Relaxed structures: K2NaRhH6

In K2NaRhH6, a fraction x of the K atoms was replaced by Rb. Every composition used one cell of 10 atoms with 2 of these sites, and the atoms and the lattice relaxed.

K2NaRhH6 (P-3m1), relaxed in BLYP (our DFT code):
{"group": "P-3m1", "cell": {"a": 5.999, "c": 5.735}, "sites": [["H", "6i", 0.1331, 0.2662, 0.6706], ["K", "2d", "1/3", "2/3", 0.3604], ["Na", "1a", 0, 0, 0], ["Rh", "1b", 0, 0, 0.5]]}

K2NaRhH6 (P-3m1), relaxed in MS1 (VASP):
{"group": "P-3m1", "cell": {"a": 5.865, "c": 5.63}, "sites": [["H", "6i", 0.1351, 0.2703, 0.6725], ["K", "2d", "1/3", "2/3", 0.3466], ["Na", "1a", 0, 0, 0], ["Rh", "1b", 0, 0, 0.5]]}

K2NaRhH6 (P-3m1), relaxed in HSE06 (our DFT code):
{"group": "P-3m1", "cell": {"a": 5.853, "c": 5.653}, "sites": [["H", "6i", 0.1345, 0.269, 0.6702], ["K", "2d", "1/3", "2/3", 0.3513], ["Na", "1a", 0, 0, 0], ["Rh", "1b", 0, 0, 0.5]]}

K2NaRhH6 (P-3m1), relaxed in rev-vdW-DF2 (CP2K):
{"group": "P-3m1", "cell": {"a": 5.784, "c": 5.623}, "sites": [["H", "6i", 0.1384, 0.2769, 0.672], ["K", "2d", "1/3", "2/3", 0.3396], ["Na", "1a", 0, 0, 0], ["Rh", "1b", 0, 0, 0.5]]}

RbKNaRhH6 (P3m1), relaxed in PBEsol (VASP):
{"group": "P3m1", "cell": {"a": 5.896, "c": 5.621}, "sites": [["H", "3d", 0.1349, 0.2698, 0.6735], ["H", "3d", 0.2684, 0.1342, 0.3358], ["K", "1c", "2/3", "1/3", 0.6459], ["Na", "1a", 0, 0, 0.0038], ["Rb", "1b", "1/3", "2/3", 0.3171], ["Rh", "1a", 0, 0, 0.5055]]}

RbKNaRhH6 (P3m1), relaxed in BLYP (our DFT code):
{"group": "P3m1", "cell": {"a": 6.133, "c": 5.72}, "sites": [["H", "3d", 0.1306, 0.2612, 0.6757], ["H", "3d", 0.2612, 0.1306, 0.3347], ["K", "1c", "2/3", "1/3", 0.6318], ["Na", "1a", 0, 0, 0.0041], ["Rb", "1b", "1/3", "2/3", 0.3272], ["Rh", "1a", 0, 0, 0.5058]]}

RbKNaRhH6 (P3m1), relaxed in MS1 (VASP):
{"group": "P3m1", "cell": {"a": 5.992, "c": 5.622}, "sites": [["H", "3d", 0.1329, 0.2659, 0.6775], ["H", "3d", 0.2646, 0.1323, 0.3329], ["K", "1c", "2/3", "1/3", 0.6454], ["Na", "1a", 0, 0, 0.0024], ["Rb", "1b", "1/3", "2/3", 0.3152], ["Rh", "1a", 0, 0, 0.5058]]}

RbKNaRhH6 (P3m1), relaxed in HSE06 (our DFT code):
{"group": "P3m1", "cell": {"a": 5.975, "c": 5.636}, "sites": [["H", "3d", 0.1324, 0.2647, 0.6748], ["H", "3d", 0.2639, 0.132, 0.3348], ["K", "1c", "2/3", "1/3", 0.6414], ["Na", "1a", 0, 0, 0.0038], ["Rb", "1b", "1/3", "2/3", 0.3205], ["Rh", "1a", 0, 0, 0.5055]]}

RbKNaRhH6 (P3m1), relaxed in rev-vdW-DF2 (CP2K):
{"group": "P3m1", "cell": {"a": 5.902, "c": 5.596}, "sites": [["H", "3d", 0.1367, 0.2734, 0.6773], ["H", "3d", 0.2715, 0.1358, 0.3337], ["K", "1c", "2/3", "1/3", 0.6523], ["Na", "1a", 0, 0, 0.0069], ["Rb", "1b", "1/3", "2/3", 0.301], ["Rh", "1a", 0, 0, 0.5068]]}

Rb2NaRhH6 (P-3m1), relaxed in PBEsol (VASP):
{"group": "P-3m1", "cell": {"a": 6.012, "c": 5.614}, "sites": [["H", "6i", 0.1322, 0.2644, 0.6687], ["Na", "1a", 0, 0, 0], ["Rb", "2d", "1/3", "2/3", 0.3275], ["Rh", "1b", 0, 0, 0.5]]}

Rb2NaRhH6 (P-3m1), relaxed in BLYP (our DFT code):
{"group": "P-3m1", "cell": {"a": 6.266, "c": 5.715}, "sites": [["H", "6i", 0.128, 0.2561, 0.6705], ["Na", "1a", 0, 0, 0], ["Rb", "2d", "1/3", "2/3", 0.3381], ["Rh", "1b", 0, 0, 0.5]]}

Rb2NaRhH6 (P-3m1), relaxed in HSE06 (our DFT code):
{"group": "P-3m1", "cell": {"a": 6.097, "c": 5.628}, "sites": [["H", "6i", 0.1298, 0.2595, 0.6699], ["Na", "1a", 0, 0, 0], ["Rb", "2d", "1/3", "2/3", 0.3307], ["Rh", "1b", 0, 0, 0.5]]}

Rb2NaRhH6 (P-3m1), relaxed in rev-vdW-DF2 (CP2K):
{"group": "P-3m1", "cell": {"a": 6.022, "c": 5.582}, "sites": [["H", "6i", 0.1338, 0.2676, 0.6718], ["Na", "1a", 0, 0, 0], ["Rb", "2d", "1/3", "2/3", 0.3137], ["Rh", "1b", 0, 0, 0.5]]}
